Relaxed structures: Hf4FeGa

In Hf4FeGa, one Ga atom in 4 was replaced by Al, Sn or Pb. All runs used one cell of 24 atoms, in which the atoms and the lattice relaxed.

Hf4FeGa (P4/mcc), relaxed in HSE03:
{"group": "P4/mcc", "cell": {"a": 6.425, "c": 5.643}, "sites": [["Fe", "2a", 0, 0, 0.25], ["Ga", "2c", 0.5, 0.5, 0.25], ["Hf", "8m", 0.1563, 0.3075, 0]]}

Al substituting for Ga in Hf4FeGa (P4/mcc), 1 in 4, relaxed in r2SCAN:
{"group": "I422", "cell": {"a": 9.1, "c": 11.12}, "sites": [["Al", "2b", 0, 0, 0.5], ["Fe", "4c", 0, 0.5, 0], ["Fe", "4d", 0, 0.5, 0.25], ["Ga", "2a", 0, 0, 0], ["Ga", "4e", 0, 0, 0.2533], ["Hf", "16k", 0.0784, 0.2656, 0.875], ["Hf", "16k", 0.0791, 0.2691, 0.3748]]}

Al substituting for Ga in Hf4FeGa (P4/mcc), 1 in 4, relaxed in PBEsol:
{"group": "I422", "cell": {"a": 9.058, "c": 10.88}, "sites": [["Al", "2b", 0, 0, 0.5], ["Fe", "4c", 0, 0.5, 0], ["Fe", "4d", 0, 0.5, 0.25], ["Ga", "2a", 0, 0, 0], ["Ga", "4e", 0, 0, 0.2526], ["Hf", "16k", 0.0822, 0.2647, 0.8751], ["Hf", "16k", 0.0826, 0.268, 0.3747]]}

Al substituting for Ga in Hf4FeGa (P4/mcc), 1 in 4, relaxed in HSE03:
{"group": "I422", "cell": {"a": 9.108, "c": 11.273}, "sites": [["Al", "2b", 0, 0, 0.5], ["Fe", "4c", 0, 0.5, 0], ["Fe", "4d", 0, 0.5, 0.25], ["Ga", "2a", 0, 0, 0], ["Ga", "4e", 0, 0, 0.2529], ["Hf", "16k", 0.0757, 0.2673, 0.875], ["Hf", "16k", 0.0761, 0.2704, 0.3749]]}

Al substituting for Ga in Hf4FeGa (P4/mcc), 1 in 4, relaxed in HSE06:
{"group": "I422", "cell": {"a": 9.105, "c": 11.28}, "sites": [["Al", "2b", 0, 0, 0.5], ["Fe", "4c", 0, 0.5, 0], ["Fe", "4d", 0, 0.5, 0.25], ["Ga", "2a", 0, 0, 0], ["Ga", "4e", 0, 0, 0.253], ["Hf", "16k", 0.0752, 0.2674, 0.875], ["Hf", "16k", 0.0757, 0.2705, 0.3749]]}

Sn substituting for Ga in Hf4FeGa (P4/mcc), 1 in 4, relaxed in r2SCAN:
{"group": "I422", "cell": {"a": 9.15, "c": 11.17}, "sites": [["Fe", "4c", 0, 0.5, 0], ["Fe", "4d", 0, 0.5, 0.25], ["Ga", "2a", 0, 0, 0], ["Ga", "4e", 0, 0, 0.2467], ["Hf", "16k", 0.0793, 0.266, 0.8753], ["Hf", "16k", 0.0797, 0.2727, 0.3726], ["Sn", "2b", 0, 0, 0.5]]}

Sn substituting for Ga in Hf4FeGa (P4/mcc), 1 in 4, relaxed in PBEsol:
{"group": "I422", "cell": {"a": 9.102, "c": 10.936}, "sites": [["Fe", "4c", 0, 0.5, 0], ["Fe", "4d", 0, 0.5, 0.25], ["Ga", "2a", 0, 0, 0], ["Ga", "4e", 0, 0, 0.2461], ["Hf", "16k", 0.0829, 0.2651, 0.8754], ["Hf", "16k", 0.0831, 0.2717, 0.3724], ["Sn", "2b", 0, 0, 0.5]]}

Sn substituting for Ga in Hf4FeGa (P4/mcc), 1 in 4, relaxed in HSE03:
{"group": "I422", "cell": {"a": 9.15, "c": 11.32}, "sites": [["Fe", "4c", 0, 0.5, 0], ["Fe", "4d", 0, 0.5, 0.25], ["Ga", "2a", 0, 0, 0], ["Ga", "4e", 0, 0, 0.2473], ["Hf", "16k", 0.0768, 0.2672, 0.8751], ["Hf", "16k", 0.0768, 0.2738, 0.3729], ["Sn", "2b", 0, 0, 0.5]]}

Sn substituting for Ga in Hf4FeGa (P4/mcc), 1 in 4, relaxed in HSE06:
{"group": "I422", "cell": {"a": 9.146, "c": 11.327}, "sites": [["Fe", "4c", 0, 0.5, 0], ["Fe", "4d", 0, 0.5, 0.25], ["Ga", "2a", 0, 0, 0], ["Ga", "4e", 0, 0, 0.2474], ["Hf", "16k", 0.0763, 0.2672, 0.8751], ["Hf", "16k", 0.0764, 0.2739, 0.3729], ["Sn", "2b", 0, 0, 0.5]]}

Pb substituting for Ga in Hf4FeGa (P4/mcc), 1 in 4, relaxed in r2SCAN:
{"group": "I422", "cell": {"a": 9.169, "c": 11.194}, "sites": [["Fe", "4c", 0, 0.5, 0], ["Fe", "4d", 0, 0.5, 0.25], ["Ga", "2a", 0, 0, 0], ["Ga", "4e", 0, 0, 0.2439], ["Hf", "16k", 0.0797, 0.2743, 0.3716], ["Hf", "16k", 0.0798, 0.2661, 0.8755], ["Pb", "2b", 0, 0, 0.5]]}

Pb substituting for Ga in Hf4FeGa (P4/mcc), 1 in 4, relaxed in PBEsol:
{"group": "I422", "cell": {"a": 9.119, "c": 10.969}, "sites": [["Fe", "4c", 0, 0.5, 0], ["Fe", "4d", 0, 0.5, 0.25], ["Ga", "2a", 0, 0, 0], ["Ga", "4e", 0, 0, 0.2434], ["Hf", "16k", 0.083, 0.2734, 0.3712], ["Hf", "16k", 0.0833, 0.2652, 0.8757], ["Pb", "2b", 0, 0, 0.5]]}

Pb substituting for Ga in Hf4FeGa (P4/mcc), 1 in 4, relaxed in HSE03:
{"group": "I422", "cell": {"a": 9.172, "c": 11.336}, "sites": [["Fe", "4c", 0, 0.5, 0], ["Fe", "4d", 0, 0.5, 0.25], ["Ga", "2a", 0, 0, 0], ["Ga", "4e", 0, 0, 0.2448], ["Hf", "16k", 0.0769, 0.2754, 0.3718], ["Hf", "16k", 0.0774, 0.2674, 0.8753], ["Pb", "2b", 0, 0, 0.5]]}

Pb substituting for Ga in Hf4FeGa (P4/mcc), 1 in 4, relaxed in HSE06:
{"group": "I422", "cell": {"a": 9.168, "c": 11.342}, "sites": [["Fe", "4c", 0, 0.5, 0], ["Fe", "4d", 0, 0.5, 0.25], ["Ga", "2a", 0, 0, 0], ["Ga", "4e", 0, 0, 0.2449], ["Hf", "16k", 0.0766, 0.2754, 0.3719], ["Hf", "16k", 0.0769, 0.2674, 0.8753], ["Pb", "2b", 0, 0, 0.5]]}
